Relaxed structures: CuInSn

In CuInSn, every Sn atom was replaced by Pd, Ag or Sb. Each began in the structure of CuInSn, and the atoms and the lattice relaxed within its symmetry.

CuInSn (P21/m), relaxed in r2SCAN+SOC:
{"group": "P2_1/m", "cell": {"a": 4.917, "b": 4.184, "c": 6.337, "beta": 96.25}, "sites": [["Cu", "2e", 0.1537, 0.75, 0.0293], ["In", "2e", 0.206, 0.25, 0.323], ["Sn", "2e", 0.3256, 0.25, 0.787]]}

CuInPd (P21/m), relaxed in r2SCAN+SOC:
{"group": "P2_1/m", "cell": {"a": 3.681, "b": 4.086, "c": 6.473, "beta": 106.35}, "sites": [["Cu", "2e", 0.2492, 0.75, 0.9979], ["In", "2e", 0.0972, 0.25, 0.6933], ["Pd", "2e", 0.4124, 0.25, 0.3263]]}

CuInAg (P21/m), relaxed in r2SCAN+SOC:
{"group": "P2_1/m", "cell": {"a": 4.257, "b": 4.27, "c": 5.947, "beta": 110.6}, "sites": [["Ag", "2e", 0.406, 0.25, 0.316], ["Cu", "2e", 0.2538, 0.75, 0.004], ["In", "2e", 0.1038, 0.25, 0.706]]}

CuInAg (P21/m), held on the lattice of CuInSn, relaxed in PBEsol:
{"group": "P2_1/m", "cell": {"a": 4.924, "b": 4.111, "c": 6.316, "beta": 96.26}, "sites": [["Ag", "2e", 0.3317, 0.25, 0.7989], ["Cu", "2e", 0.1454, 0.75, 0.0267], ["In", "2e", 0.2588, 0.25, 0.3252]]}

CuInAg (P21/m), held on the lattice of CuInSn, relaxed in r2SCAN+SOC:
{"group": "P2_1/m", "cell": {"a": 4.917, "b": 4.184, "c": 6.337, "beta": 96.24}, "sites": [["Ag", "2e", 0.3273, 0.25, 0.7917], ["Cu", "2e", 0.146, 0.75, 0.0247], ["In", "2e", 0.2648, 0.25, 0.317]]}
